Relaxed structures: Si7C4Ge3

Biaxial strain was applied to Si7C4Ge3 in the (001) plane. Positive strain is tensile. Indices refer to the conventional cell of the ordered crystal (Imm2). The atoms and the rest of the lattice relaxed, so that the only stress is the imposed one.

Si7C4Ge3 (Imm2), -3% biaxial strain in the (001) plane, relaxed in PBEsol (VASP):
{"group": "Imm2", "cell": {"a": 3.191, "b": 23.247, "c": 5.106}, "sites": [["C", "4d", 0, 0.2835, 0.9894], ["C", "4d", 0, 0.4289, 0.0043], ["Ge", "2a", 0, 0, 0.9987], ["Ge", "4d", 0, 0.1503, 0.991], ["Si", "2b", 0, 0.5, 0.8207], ["Si", "4d", 0, 0.0743, 0.7046], ["Si", "4d", 0, 0.228, 0.7027], ["Si", "4d", 0, 0.3572, 0.8233]]}

Si7C4Ge3 (Imm2), -1.5% biaxial strain in the (001) plane, relaxed in PBEsol (VASP):
{"group": "Imm2", "cell": {"a": 3.24, "b": 23.607, "c": 5.052}, "sites": [["C", "4d", 0, 0.2835, 0.0103], ["C", "4d", 0, 0.4287, 0.996], ["Ge", "2a", 0, 0, 0.0018], ["Ge", "4d", 0, 0.15, 0.0088], ["Si", "2b", 0, 0.5, 0.179], ["Si", "4d", 0, 0.0742, 0.2957], ["Si", "4d", 0, 0.2277, 0.2959], ["Si", "4d", 0, 0.357, 0.1779]]}

Si7C4Ge3 (Imm2), +1.5% biaxial strain in the (001) plane, relaxed in PBEsol (VASP):
{"group": "Imm2", "cell": {"a": 3.339, "b": 24.326, "c": 4.932}, "sites": [["C", "4d", 0, 0.0717, 0.0033], ["C", "4d", 0, 0.2167, 0.9903], ["Ge", "2b", 0, 0.5, 0.9978], ["Ge", "4d", 0, 0.3505, 0.9909], ["Si", "2a", 0, 0, 0.8189], ["Si", "4d", 0, 0.1434, 0.8202], ["Si", "4d", 0, 0.2729, 0.7075], ["Si", "4d", 0, 0.4261, 0.7044]]}

Si7C4Ge3 (Imm2), +3% biaxial strain in the (001) plane, relaxed in PBEsol (VASP):
{"group": "Imm2", "cell": {"a": 3.388, "b": 24.685, "c": 4.872}, "sites": [["C", "4d", 0, 0.072, 0.9969], ["C", "4d", 0, 0.2167, 0.0093], ["Ge", "2b", 0, 0.5, 0.0024], ["Ge", "4d", 0, 0.3507, 0.0088], ["Si", "2a", 0, 0, 0.1823], ["Si", "4d", 0, 0.1435, 0.1813], ["Si", "4d", 0, 0.2731, 0.2907], ["Si", "4d", 0, 0.4261, 0.2956]]}

Si7C4Ge3 (Imm2), +3% biaxial strain in the (001) plane, other dimensions held, relaxed in PBEsol (VASP):
{"group": "Imm2", "cell": {"a": 3.388, "b": 24.685, "c": 4.991}, "sites": [["C", "4d", 0, 0.2832, 0.0098], ["C", "4d", 0, 0.4281, 0.9965], ["Ge", "2a", 0, 0, 0.0021], ["Ge", "4d", 0, 0.1491, 0.0083], ["Si", "2b", 0, 0.5, 0.1833], ["Si", "4d", 0, 0.0738, 0.2954], ["Si", "4d", 0, 0.2267, 0.2904], ["Si", "4d", 0, 0.3565, 0.1818]]}
